Relaxed structures: GeSi3

In GeSi3, every Ge atom was replaced by C or Sn. Each began in the structure of GeSi3, and the atoms and the lattice relaxed within its symmetry.

CSi3 (C2), relaxed in PBE (VASP):
{"group": "C2", "cell": {"a": 6.758, "b": 5.694, "c": 6.863, "beta": 113.82}, "sites": [["C", "4c", 0.1225, 0.417, 0.0377], ["Si", "4c", 0.1368, 0.9094, 0.3309], ["Si", "4c", 0.2089, 0.041, 0.6818], ["Si", "4c", 0.2137, 0.6326, 0.8699]]}

SnSi3 (C2), relaxed in PBE (VASP):
{"group": "C2", "cell": {"a": 9.737, "b": 7.021, "c": 6.94, "beta": 133.82}, "sites": [["Si", "4c", 0.0707, 0.077, 0.4171], ["Si", "4c", 0.1133, 0.8965, 0.9743], ["Si", "4c", 0.1206, 0.6276, 0.7496], ["Sn", "4c", 0.1079, 0.3988, 0.2767]]}

SnSi3 (C2), held on the lattice of GeSi3, relaxed in PBE (VASP):
{"group": "C2", "cell": {"a": 9.52, "b": 6.744, "c": 6.74, "beta": 134.87}, "sites": [["Si", "4c", 0.06, 0.0732, 0.4012], ["Si", "4c", 0.1262, 0.8786, 0.0006], ["Si", "4c", 0.1374, 0.6403, 0.7491], ["Sn", "4c", 0.1038, 0.4079, 0.28]]}
